Relaxed structures: RuN3O3Br

In RuN3O3Br, every Br atom was replaced by Cl or I. Each began in the structure of RuN3O3Br, and the atoms and the lattice relaxed within its symmetry.

RuN3O3Cl (P63mc), unstable to distortion according to a learned potential, relaxed in rVV10 (our DFT code):
{"group": "P6_3mc", "cell": {"a": 7.189, "c": 6.202}, "sites": [["Cl", "2b", "1/3", "2/3", 0.5977], ["N", "6c", 0.1982, 0.3964, 0.1021], ["O", "6c", 0.1324, 0.2648, 0.2361], ["Ru", "2b", "1/3", "2/3", 0.9864]]}

RuN3O3Cl (P63mc), unstable to distortion according to a learned potential, relaxed in r2SCAN+D3(BJ) (our DFT code):
{"group": "P6_3mc", "cell": {"a": 7.176, "c": 6.205}, "sites": [["Cl", "2b", "1/3", "2/3", 0.6026], ["N", "6c", 0.2002, 0.4003, 0.1018], ["O", "6c", 0.1353, 0.2707, 0.2344], ["Ru", "2b", "1/3", "2/3", 0.9871]]}

RuN3O3I (P63mc), unstable to distortion according to a learned potential, relaxed in rVV10 (our DFT code):
{"group": "P6_3mc", "cell": {"a": 7.545, "c": 6.646}, "sites": [["I", "2b", "1/3", "2/3", 0.6065], ["N", "6c", 0.2013, 0.4025, 0.1093], ["O", "6c", 0.1301, 0.2602, 0.2154], ["Ru", "2b", "1/3", "2/3", 0.0178]]}

RuN3O3I (P63mc), unstable to distortion according to a learned potential, relaxed in r2SCAN+D3(BJ) (our DFT code):
{"group": "P6_3mc", "cell": {"a": 7.543, "c": 6.679}, "sites": [["I", "2b", "1/3", "2/3", 0.6109], ["N", "6c", 0.2037, 0.4075, 0.1083], ["O", "6c", 0.1349, 0.2698, 0.2158], ["Ru", "2b", "1/3", "2/3", 0.0152]]}

RuN3O3I (P63mc), held on the lattice of RuN3O3Br, relaxed in HSE06+D3 (VASP):
{"group": "P6_3mc", "cell": {"a": 7.354, "c": 6.547}, "sites": [["I", "2b", "1/3", "2/3", 0.605], ["N", "6c", 0.202, 0.404, 0.1076], ["O", "6c", 0.132, 0.264, 0.2197], ["Ru", "2b", "1/3", "2/3", 0.0117]]}

RuN3O3I (P63mc), held on the lattice of RuN3O3Br, relaxed in rVV10 (our DFT code):
{"group": "P6_3mc", "cell": {"a": 7.296, "c": 6.403}, "sites": [["I", "2b", "1/3", "2/3", 0.5904], ["N", "6c", 0.1973, 0.3945, 0.1083], ["O", "6c", 0.1259, 0.2518, 0.224], ["Ru", "2b", "1/3", "2/3", 0.0112]]}

RuN3O3I (P63mc), held on the lattice of RuN3O3Br, relaxed in r2SCAN+D3(BJ) (our DFT code):
{"group": "P6_3mc", "cell": {"a": 7.282, "c": 6.41}, "sites": [["I", "2b", "1/3", "2/3", 0.5951], ["N", "6c", 0.1993, 0.3985, 0.1082], ["O", "6c", 0.1289, 0.2577, 0.2224], ["Ru", "2b", "1/3", "2/3", 0.0112]]}
